Relaxed structures: C2H7N3S2

Hydrostatic pressure was applied to C2H7N3S2. The atoms and the lattice relaxed at each pressure.

C2H7N3S2 (P-1), relaxed in HSE06+D3(BJ):
{"group": "P-1", "cell": {"a": 4.603, "b": 6.934, "c": 8.726, "alpha": 79.62, "beta": 86.27, "gamma": 82.07}, "sites": [["C", "2i", 0.3198, 0.4903, 0.328], ["C", "2i", 0.4809, 0.2914, 0.3089], ["H", "2i", 0.1764, 0.6001, 0.8403], ["H", "2i", 0.2021, 0.8403, 0.8288], ["H", "2i", 0.2122, 0.4743, 0.4446], ["H", "2i", 0.3312, 0.1846, 0.3026], ["H", "2i", 0.3835, 0.7657, 0.5911], ["H", "2i", 0.4428, 0.6773, 0.9312], ["H", "2i", 0.4698, 0.6011, 0.3248], ["N", "2i", 0.0251, 0.265, 0.7871], ["N", "2i", 0.1065, 0.5613, 0.2108], ["N", "2i", 0.3234, 0.7025, 0.8324], ["S", "2i", 0.0257, 0.8739, 0.3468], ["S", "2i", 0.2701, 0.1641, 0.9271]]}

C2H7N3S2 (P-1), at 1 GPa, relaxed in r2SCAN+D3(BJ):
{"group": "P-1", "cell": {"a": 4.562, "b": 6.926, "c": 8.415, "alpha": 79.01, "beta": 84.9, "gamma": 82.24}, "sites": [["C", "2i", 0.3196, 0.4984, 0.3324], ["C", "2i", 0.4785, 0.2981, 0.3136], ["H", "2i", 0.1674, 0.5906, 0.8413], ["H", "2i", 0.1922, 0.8316, 0.829], ["H", "2i", 0.2082, 0.4847, 0.4542], ["H", "2i", 0.3252, 0.1929, 0.3061], ["H", "2i", 0.3899, 0.762, 0.5824], ["H", "2i", 0.4306, 0.6693, 0.937], ["H", "2i", 0.4738, 0.6087, 0.3264], ["N", "2i", 0.0282, 0.2559, 0.7872], ["N", "2i", 0.1077, 0.5687, 0.2103], ["N", "2i", 0.3158, 0.694, 0.8338], ["S", "2i", 0.021, 0.884, 0.3504], ["S", "2i", 0.2737, 0.1566, 0.932]]}

C2H7N3S2 (P-1), at 1 GPa, relaxed in rVV10:
{"group": "P-1", "cell": {"a": 4.595, "b": 6.987, "c": 8.433, "alpha": 78.63, "beta": 85.03, "gamma": 82.41}, "sites": [["C", "2i", 0.3188, 0.4954, 0.3334], ["C", "2i", 0.4761, 0.2957, 0.3142], ["H", "2i", 0.1661, 0.591, 0.8392], ["H", "2i", 0.1885, 0.833, 0.8256], ["H", "2i", 0.2085, 0.48, 0.4561], ["H", "2i", 0.3227, 0.1913, 0.3048], ["H", "2i", 0.3949, 0.7661, 0.5801], ["H", "2i", 0.4256, 0.6717, 0.938], ["H", "2i", 0.4738, 0.6051, 0.3271], ["N", "2i", 0.0289, 0.2559, 0.7867], ["N", "2i", 0.1045, 0.5677, 0.2112], ["N", "2i", 0.3139, 0.6956, 0.8327], ["S", "2i", 0.0283, 0.8847, 0.3509], ["S", "2i", 0.2771, 0.1548, 0.9332]]}

C2H7N3S2 (P-1), at 1 GPa, relaxed in r2SCAN+rVV10:
{"group": "P-1", "cell": {"a": 4.555, "b": 6.922, "c": 8.402, "alpha": 79.0, "beta": 84.8, "gamma": 82.25}, "sites": [["C", "2i", 0.3204, 0.499, 0.3326], ["C", "2i", 0.4791, 0.2984, 0.3135], ["H", "2i", 0.1656, 0.5899, 0.8417], ["H", "2i", 0.191, 0.8311, 0.8301], ["H", "2i", 0.2082, 0.4853, 0.4548], ["H", "2i", 0.3252, 0.1932, 0.3058], ["H", "2i", 0.3892, 0.7623, 0.5823], ["H", "2i", 0.4295, 0.6681, 0.9378], ["H", "2i", 0.4752, 0.6093, 0.3266], ["N", "2i", 0.0282, 0.2553, 0.7872], ["N", "2i", 0.1087, 0.5694, 0.2101], ["N", "2i", 0.3147, 0.6933, 0.8344], ["S", "2i", 0.02, 0.8845, 0.351], ["S", "2i", 0.2741, 0.1561, 0.9322]]}

C2H7N3S2 (P-1), at 1 GPa, relaxed in HSE06+D3(BJ):
{"group": "P-1", "cell": {"a": 4.559, "b": 6.881, "c": 8.479, "alpha": 79.05, "beta": 85.45, "gamma": 82.38}, "sites": [["C", "2i", 0.3195, 0.4944, 0.3311], ["C", "2i", 0.4809, 0.2944, 0.3123], ["H", "2i", 0.171, 0.594, 0.8424], ["H", "2i", 0.1966, 0.8361, 0.8296], ["H", "2i", 0.2089, 0.4785, 0.4515], ["H", "2i", 0.3293, 0.1864, 0.3071], ["H", "2i", 0.3845, 0.7636, 0.5847], ["H", "2i", 0.4381, 0.6734, 0.9352], ["H", "2i", 0.4713, 0.6065, 0.3263], ["N", "2i", 0.0263, 0.26, 0.7873], ["N", "2i", 0.1065, 0.5655, 0.2107], ["N", "2i", 0.3195, 0.6979, 0.8337], ["S", "2i", 0.0257, 0.8801, 0.3485], ["S", "2i", 0.2724, 0.159, 0.9304]]}

C2H7N3S2 (P-1), at 2 GPa, relaxed in r2SCAN+D3(BJ):
{"group": "P-1", "cell": {"a": 4.513, "b": 6.891, "c": 8.275, "alpha": 78.91, "beta": 84.38, "gamma": 82.31}, "sites": [["C", "2i", 0.3196, 0.4995, 0.3343], ["C", "2i", 0.479, 0.2985, 0.3144], ["H", "2i", 0.1606, 0.5878, 0.8416], ["H", "2i", 0.185, 0.8299, 0.8306], ["H", "2i", 0.2068, 0.4862, 0.4586], ["H", "2i", 0.3239, 0.1933, 0.3058], ["H", "2i", 0.3906, 0.7631, 0.5797], ["H", "2i", 0.4238, 0.6669, 0.9404], ["H", "2i", 0.476, 0.6102, 0.3272], ["N", "2i", 0.0299, 0.2534, 0.7866], ["N", "2i", 0.1064, 0.5702, 0.2108], ["N", "2i", 0.3106, 0.6921, 0.8352], ["S", "2i", 0.0223, 0.8873, 0.3518], ["S", "2i", 0.2783, 0.1538, 0.9323]]}

C2H7N3S2 (P-1), at 2 GPa, relaxed in r2SCAN+rVV10:
{"group": "P-1", "cell": {"a": 4.518, "b": 6.886, "c": 8.252, "alpha": 78.77, "beta": 84.26, "gamma": 82.36}, "sites": [["C", "2i", 0.32, 0.4998, 0.3348], ["C", "2i", 0.4784, 0.2984, 0.3149], ["H", "2i", 0.1602, 0.5875, 0.8417], ["H", "2i", 0.1856, 0.8299, 0.8307], ["H", "2i", 0.2071, 0.4868, 0.4598], ["H", "2i", 0.3225, 0.1935, 0.306], ["H", "2i", 0.3918, 0.7641, 0.5787], ["H", "2i", 0.4234, 0.666, 0.9411], ["H", "2i", 0.4769, 0.6107, 0.3271], ["N", "2i", 0.0296, 0.2531, 0.7866], ["N", "2i", 0.1072, 0.5705, 0.2109], ["N", "2i", 0.3107, 0.6918, 0.8353], ["S", "2i", 0.0215, 0.8875, 0.3523], ["S", "2i", 0.2776, 0.1537, 0.9329]]}

C2H7N3S2 (P-1), at 2 GPa, relaxed in HSE06+D3(BJ):
{"group": "P-1", "cell": {"a": 4.524, "b": 6.85, "c": 8.279, "alpha": 78.84, "beta": 84.72, "gamma": 82.44}, "sites": [["C", "2i", 0.3182, 0.4982, 0.3336], ["C", "2i", 0.4786, 0.2969, 0.3148], ["H", "2i", 0.1667, 0.5898, 0.8426], ["H", "2i", 0.1901, 0.8334, 0.8283], ["H", "2i", 0.2069, 0.4844, 0.4576], ["H", "2i", 0.3244, 0.1898, 0.3085], ["H", "2i", 0.3899, 0.7629, 0.5792], ["H", "2i", 0.4308, 0.672, 0.9385], ["H", "2i", 0.4725, 0.6107, 0.3261], ["N", "2i", 0.0287, 0.2556, 0.787], ["N", "2i", 0.1045, 0.5688, 0.2113], ["N", "2i", 0.3156, 0.695, 0.834], ["S", "2i", 0.0254, 0.8859, 0.35], ["S", "2i", 0.2765, 0.1551, 0.9321]]}
